Tetragonal Hf3ZrFe4 from first principles

The starting structure is a calculated one from the Alexandria database (agm005975220).

We optimised the atoms and lattice with plane-wave r2SCAN in VASP, keeping the symmetry. We then ran MS-PBEl (VASP) on the result. For comparison we relaxed it with PBEsol (VASP) and the machine-learned potential PET-OMat-S.

Computing times, on virtual CPUs of a shared AMD EPYC server
Method | k-points | One run
r2SCAN (VASP) | 12×12×3 | not given
r2SCAN (GPAW) | 12×12×3 | 3.7 min on 8 CPUs
PBEsol (VASP) | 12×12×3 | not given
MS-PBEl (VASP) | 12×12×3 | not given
LAK (VASP) | 12×12×3 | not given
PET-OMat-S | n/a | under 1 s on 1 CPU
One run is the wall time to compute the 8-atom cell from scratch, at fixed geometry with those k-points, plus any analysis of its bands, orbitals and charges, which differs between methods.

The properties listed below are for a state with no moment on Fe. MS-PBEl is a meta-GGA “made simple”, meant for molecules on metals. The density of states is a broadened average over interpolated bands, and can be 20% or more from the value at the Fermi level itself. The k-mesh alone can make changes of about 3% in the density of states, so its trend here is hardly resolved.

The crystal is tetragonal (P4/mmm). Its primitive cell in JSON:
{"lattice_angstrom": [[2.21, 0.0, 2.21], [2.21, 0.0, -2.21], [0.0, 12.5091, 0.0]], "species": ["Fe", "Fe", "Fe", "Fe", "Zr", "Hf", "Hf", "Hf"], "fractional": [[0.5, 0.5, 0.1242], [0.5, 0.5, 0.8758], [0.5, 0.5, 0.3725], [0.5, 0.5, 0.6275], [0.0, 0.0, 0.5], [0.0, 0.0, 0.0], [0.0, 0.0, 0.2489], [0.0, 0.0, 0.7511]]}

At 0 K, PET-OMat-S finds no imaginary vibration in a supercell of 32 atoms.

Property | r2SCAN | PBEsol | PET-OMat-S | MS-PBEl
Formation energy (eV/atom) | −0.125 | −0.343 | −0.306 | n/a
Volume per atom (Å³) | 15.27 | 14.90 | 15.49 | n/a
Bulk modulus (GPa) | n/a | n/a | 165 | n/a
Density of states at E_F (states/eV per atom) | 0.25 | 0.46 | n/a | 0.18

It has no band gap in r2SCAN, and the states at the Fermi level are mainly Fe d.